Relaxed structures: Ni3Fe

In Ni3Fe, one Fe atom in 6 was replaced by Al, Mn or Ru. All runs used one cell of 24 atoms, in which the atoms and the lattice relaxed.

Al substituting for Fe in Ni3Fe (P63/mmc), 1 in 6, spin-polarized, relaxed in PBEsol:
{"group": "R32", "cell": {"a": 8.567, "c": 12.053}, "sites": [["Al", "3a", 0, 0, 0], ["Fe", "6c", 0, 0, 0.3329], ["Fe", "9e", 0, 0.3334, 0.5], ["Ni", "9d", 0, 0.5011, 0], ["Ni", "9e", 0, 0.8328, 0.5], ["Ni", "18f", 0.0004, 0.8312, 0.1677], ["Ni", "18f", 0.0023, 0.5019, 0.3332]]}

Al substituting for Fe in Ni3Fe (P63/mmc), 1 in 6, spin-polarized, relaxed in r2SCAN:
{"group": "R32", "cell": {"a": 8.625, "c": 12.14}, "sites": [["Al", "3a", 0, 0, 0], ["Fe", "6c", 0, 0, 0.333], ["Fe", "9e", 0, 0.3332, 0.5], ["Ni", "9d", 0, 0.502, 0], ["Ni", "9e", 0, 0.8319, 0.5], ["Ni", "18f", 0.0005, 0.8309, 0.1674], ["Ni", "18f", 0.0017, 0.5026, 0.3334]]}

Mn substituting for Fe in Ni3Fe (P63/mmc), 1 in 6, spin-polarized, relaxed in PBEsol:
{"group": "R32", "cell": {"a": 8.57, "c": 12.042}, "sites": [["Fe", "6c", 0, 0, 0.3329], ["Fe", "9e", 0, 0.3339, 0.5], ["Mn", "3a", 0, 0, 0], ["Ni", "9d", 0, 0.5009, 0], ["Ni", "9e", 0, 0.8326, 0.5], ["Ni", "18f", 0.0002, 0.8315, 0.1674], ["Ni", "18f", 0.0014, 0.5019, 0.3331]]}

Mn substituting for Fe in Ni3Fe (P63/mmc), 1 in 6, spin-polarized, relaxed in r2SCAN:
{"group": "R32", "cell": {"a": 8.632, "c": 12.158}, "sites": [["Fe", "6c", 0, 0, 0.1672], ["Fe", "9d", 0, 0.3343, 0], ["Mn", "3b", 0, 0, 0.5], ["Ni", "9d", 0, 0.832, 0], ["Ni", "9e", 0, 0.5015, 0.5], ["Ni", "18f", 0.0006, 0.8304, 0.6677], ["Ni", "18f", 0.0022, 0.5031, 0.8331]]}

Ru substituting for Fe in Ni3Fe (P63/mmc), 1 in 6, spin-polarized, relaxed in PBEsol:
{"group": "R32", "cell": {"a": 8.589, "c": 12.086}, "sites": [["Fe", "6c", 0, 0, 0.1656], ["Fe", "9d", 0, 0.3331, 0], ["Ni", "9d", 0, 0.8326, 0], ["Ni", "9e", 0, 0.5007, 0.5], ["Ni", "18f", 0.0001, 0.832, 0.6681], ["Ni", "18f", 0.0022, 0.5025, 0.833], ["Ru", "3b", 0, 0, 0.5]]}

Ru substituting for Fe in Ni3Fe (P63/mmc), 1 in 6, spin-polarized, relaxed in r2SCAN:
{"group": "R32", "cell": {"a": 8.653, "c": 12.173}, "sites": [["Fe", "6c", 0, 0, 0.1658], ["Fe", "9d", 0, 0.3333, 0], ["Ni", "9d", 0, 0.8318, 0], ["Ni", "9e", 0, 0.5015, 0.5], ["Ni", "18f", 0.0002, 0.8309, 0.668], ["Ni", "18f", 0.0023, 0.5035, 0.8329], ["Ru", "3b", 0, 0, 0.5]]}
